Relaxed structures: Li2SnS3

In Li2SnS3, every Sn atom was replaced by Si or Pb. Each began in the structure of Li2SnS3, and the atoms and the lattice relaxed within its symmetry.

Li2SnS3 (Imm2), relaxed in PBEsol (VASP):
{"group": "Imm2", "cell": {"a": 3.892, "b": 11.876, "c": 5.626}, "sites": [["Li", "4d", 0, 0.3287, 0.0004], ["S", "2b", 0, 0.5, 0.2586], ["S", "4d", 0, 0.1676, 0.2577], ["Sn", "2a", 0, 0, 0.0354]]}

Li2SnS3 (Imm2), relaxed in LDA (SIESTA):
{"group": "Imm2", "cell": {"a": 3.898, "b": 11.767, "c": 5.494}, "sites": [["Li", "4d", 0, 0.3282, 0.0006], ["S", "2b", 0, 0.5, 0.2485], ["S", "4d", 0, 0.1695, 0.2637], ["Sn", "2a", 0, 0, 0.0331]]}

Li2SiS3 (Imm2), relaxed in r2SCAN (VASP):
{"group": "Imm2", "cell": {"a": 3.588, "b": 11.366, "c": 5.645}, "sites": [["Li", "4d", 0, 0.3339, 0.0034], ["S", "2b", 0, 0.5, 0.2985], ["S", "4d", 0, 0.1551, 0.2319], ["Si", "2a", 0, 0, 0.041]]}

Li2SiS3 (Imm2), relaxed in PBEsol (VASP):
{"group": "Imm2", "cell": {"a": 3.567, "b": 11.312, "c": 5.637}, "sites": [["Li", "4d", 0, 0.335, 0.0042], ["S", "2b", 0, 0.5, 0.2965], ["S", "4d", 0, 0.1564, 0.2322], ["Si", "2a", 0, 0, 0.0407]]}

Li2SiS3 (Imm2), relaxed in LDA (SIESTA):
{"group": "Imm2", "cell": {"a": 3.552, "b": 11.221, "c": 5.548}, "sites": [["Li", "4d", 0, 0.3349, 0.0058], ["S", "2b", 0, 0.5, 0.2897], ["S", "4d", 0, 0.1581, 0.2349], ["Si", "2a", 0, 0, 0.039]]}

Li2PbS3 (Imm2), relaxed in PBEsol (VASP) (doubtful: two programs disagree under PBEsol):
{"group": "Imm2", "cell": {"a": 4.029, "b": 12.059, "c": 5.545}, "sites": [["Li", "4d", 0, 0.3275, 0.999], ["Pb", "2a", 0, 0, 0.0337], ["S", "2b", 0, 0.5, 0.2415], ["S", "4d", 0, 0.172, 0.2685]]}

Li2PbS3 (Imm2), relaxed in LDA (SIESTA):
{"group": "Imm2", "cell": {"a": 4.058, "b": 11.947, "c": 5.37}, "sites": [["Li", "4d", 0, 0.3265, 0.9977], ["Pb", "2a", 0, 0, 0.0302], ["S", "2b", 0, 0.5, 0.2293], ["S", "4d", 0, 0.174, 0.2776]]}

Li2PbS3 (Imm2), held on the lattice of Li2SnS3, relaxed in r2SCAN (VASP):
{"group": "Imm2", "cell": {"a": 3.909, "b": 11.91, "c": 5.676}, "sites": [["Li", "4d", 0, 0.3281, 0.0008], ["Pb", "2a", 0, 0, 0.0357], ["S", "2b", 0, 0.5, 0.243], ["S", "4d", 0, 0.1731, 0.2649]]}

Li2PbS3 (Imm2), held on the lattice of Li2SnS3, relaxed in PBEsol (VASP):
{"group": "Imm2", "cell": {"a": 3.892, "b": 11.875, "c": 5.627}, "sites": [["Li", "4d", 0, 0.3282, 0.0014], ["Pb", "2a", 0, 0, 0.0351], ["S", "2b", 0, 0.5, 0.2395], ["S", "4d", 0, 0.1737, 0.2663]]}

Li2PbS3 (Imm2), held on the lattice of Li2SnS3, relaxed in LDA (SIESTA):
{"group": "Imm2", "cell": {"a": 3.898, "b": 11.765, "c": 5.495}, "sites": [["Li", "4d", 0, 0.3274, 0.0011], ["Pb", "2a", 0, 0, 0.0325], ["S", "2b", 0, 0.5, 0.2284], ["S", "4d", 0, 0.1758, 0.2735]]}
